Ti2PdNiSi4 (Pm)

The starting structure is that of TiSi (Pnma), with 1/4 of the Ti replaced by Pd and 1/4 of the Ti replaced by Ni in one ordered arrangement.

The geometry is from PBEsol (VASP, 450 eV cutoff) under symmetry constraints. Single-point runs followed with r2SCAN (Quantum ESPRESSO). Values from the machine-learned potential PET-OMat-S follow a separate relaxation.

Computing times, on virtual CPUs of a shared server
Method | k-points | One run
PBEsol (VASP) | 7×9×6 | not given
r2SCAN (Quantum ESPRESSO) | 7×9×6 | 16 min on 6 CPUs
PET-OMat-S | n/a | under 1 s on 1 CPU
One run is the wall time to compute the 8-atom cell from scratch, at fixed geometry with those k-points, plus any analysis of its bands, orbitals and charges, which differs between methods.

The density of states is a broadened average over interpolated bands, and can be 20% or more from the value at the Fermi level itself. The properties listed below are for a state with no moment on Ni.

Property | Method and value
Formation energy (eV/atom) | PBEsol gives −0.515, PET-OMat-S gives −0.444
Volume per atom (Å³) | PBEsol gives 13.83, PET-OMat-S gives 14.28
Bulk modulus (GPa) | PET-OMat-S gives 143
Density of states at E_F (states/eV per atom) | PBEsol gives 0.46, r2SCAN gives 0.39
Highest phonon at Γ (cm⁻¹) | PBEsol gives 464, PET-OMat-S gives 451

It has no band gap in PBEsol.

At 0 K, PBEsol finds no imaginary vibration at the zone centre.

The crystal is monoclinic (Pm). Its primitive cell in POSCAR format:
Ti2PdNiSi4
1.0
-0.1911 0 -4.7234
0 -3.7125 0
-6.3091 0 -0.0002
Si Ti Ni Pd
4 2 1 1
Direct
0.8679 0.5 0.5393
0.1658 0 0.432
0.3196 0 0.9803
0.6453 0.5 0.0475
0.6582 0 0.3189
0.8604 0 0.8226
0.105 0.5 0.181
0.3778 0.5 0.6783